Relaxed structures: Nb5Si3

In Nb5Si3, one Nb atom in 20 (4-fold site) was replaced by Sc, Mn or W. All runs used one cell of 32 atoms, in which the atoms and the lattice relaxed.

Nb5Si3 (Fmmm), relaxed in PBEsol:
{"group": "Fmmm", "cell": {"a": 9.255, "b": 9.266, "c": 11.805}, "sites": [["Nb", "8e", 0.25, 0.25, 0], ["Nb", "16m", 0, 0.1657, 0.149], ["Nb", "16n", 0.1663, 0, 0.3506], ["Si", "8f", 0.25, 0.25, 0.25], ["Si", "8g", 0.1296, 0, 0], ["Si", "8h", 0, 0.1292, 0.5]]}

Sc substituting for Nb (4-fold site) in Nb5Si3 (Fmmm), 1 in 20, relaxed in PBEsol:
{"group": "C2/m", "cell": {"a": 9.274, "b": 11.816, "c": 9.276, "beta": 90.0}, "sites": [["Nb", "2b", 0, 0.5, 0], ["Nb", "2c", 0, 0, 0.5], ["Nb", "2d", 0, 0.5, 0.5], ["Nb", "8j", 0.0836, 0.3513, 0.2504], ["Nb", "8j", 0.0848, 0.15, 0.7478], ["Nb", "8j", 0.2482, 0.3505, 0.9155], ["Nb", "8j", 0.2498, 0.1492, 0.4165], ["Sc", "2a", 0, 0, 0], ["Si", "4g", 0, 0.2503, 0], ["Si", "4h", 0, 0.2504, 0.5], ["Si", "4i", 0.1204, 0, 0.2499], ["Si", "4i", 0.1215, 0.5, 0.7497], ["Si", "4i", 0.2497, 0, 0.8794], ["Si", "4i", 0.2498, 0.5, 0.3788]]}

Mn substituting for Nb (4-fold site) in Nb5Si3 (Fmmm), 1 in 20, spin-polarized, relaxed in PBEsol:
{"group": "C2/m", "cell": {"a": 9.175, "b": 11.858, "c": 9.183, "beta": 90.01}, "sites": [["Mn", "2a", 0, 0, 0], ["Nb", "2b", 0, 0.5, 0], ["Nb", "2c", 0, 0, 0.5], ["Nb", "2d", 0, 0.5, 0.5], ["Nb", "8j", 0.0828, 0.151, 0.2485], ["Nb", "8j", 0.0844, 0.3523, 0.7512], ["Nb", "8j", 0.2476, 0.1498, 0.9175], ["Nb", "8j", 0.2482, 0.1484, 0.5846], ["Si", "4g", 0, 0.2546, 0], ["Si", "4h", 0, 0.2516, 0.5], ["Si", "4i", 0.1157, 0, 0.7588], ["Si", "4i", 0.1231, 0.5, 0.2495], ["Si", "4i", 0.2403, 0, 0.1166], ["Si", "4i", 0.2488, 0, 0.3774]]}

W substituting for Nb (4-fold site) in Nb5Si3 (Fmmm), 1 in 20, relaxed in PBEsol:
{"group": "C2/m", "cell": {"a": 9.227, "b": 11.811, "c": 9.237, "beta": 90.01}, "sites": [["Nb", "2b", 0, 0.5, 0], ["Nb", "2c", 0, 0, 0.5], ["Nb", "2d", 0, 0.5, 0.5], ["Nb", "8j", 0.0832, 0.1494, 0.2488], ["Nb", "8j", 0.0842, 0.3507, 0.7507], ["Nb", "8j", 0.2491, 0.1491, 0.9164], ["Nb", "8j", 0.2495, 0.1489, 0.5845], ["Si", "4g", 0, 0.2507, 0], ["Si", "4h", 0, 0.2503, 0.5], ["Si", "4i", 0.1195, 0, 0.7521], ["Si", "4i", 0.1206, 0.5, 0.2498], ["Si", "4i", 0.2477, 0, 0.1196], ["Si", "4i", 0.2497, 0, 0.3789], ["W", "2a", 0, 0, 0]]}
